Crystal record: In3B5N8 (Pmm2)

In3B5N8 was derived from Al3B5N8 (Pmm2; itself made from BN by substitution) by replacing Al by In.

Structure relaxed by rev-vdW-DF2 in the program VASP. Also run on that structure: the hybrid PBE0@PBE (GPAW) and r2SCAN (VASP).

Computing times, on virtual CPUs of a shared server
Method | k-points | One run
rev-vdW-DF2 (VASP) | 6×5×6 | not given
r2SCAN (VASP) | 6×5×6 | not given
PBE0@PBE (GPAW) | 3×3×4 | 5.8 min on 4 CPUs
One run is the wall time to compute the 16-atom cell from scratch, at fixed geometry with those k-points, plus any analysis of its bands, orbitals and charges, which differs between methods.

An atom moved by 1.3 Å as the cell relaxed, so its bonds may not be those that it was built with. The cell's proportions changed by 25% as it relaxed. A machine-learned potential finds that this structure, once disturbed, distorts and gains at least 302 meV per atom.

The crystal is orthorhombic (Pmm2). Its primitive cell in extended XYZ format, in Å:
16
Lattice="5.5138 0 0 0 6.0449 0 0 0 5.5594" pbc="T T T"
B 4.074 3.022 0.678
B 2.757 0 2.079
B 2.757 3.022 4.225
B 1.44 3.022 0.678
B 0 0 2.047
N 2.757 3.022 1.343
N 2.757 0 3.479
N 1.488 3.022 4.694
N 1.375 0 1.402
N 0 3.022 1.199
N 0 0 3.466
N 4.026 3.022 4.694
N 4.139 0 1.402
In 4.128 0 4.931
In 1.385 0 4.931
In 0 3.022 3.228

In has 3 N at 2.00 to 2.09 Å.

Property | Method and value
Band gap (eV) | rev-vdW-DF2 gives 0.33, PBE0@PBE gives 2.22, r2SCAN gives 0.59
Formation energy (eV/atom) | rev-vdW-DF2 gives −0.209
Volume per atom (Å³) | rev-vdW-DF2 gives 11.58
Harmonic-mean electron mass (m_e) | rev-vdW-DF2 gives 0.252

In rev-vdW-DF2 the gap is direct; the valence edge is mainly N p.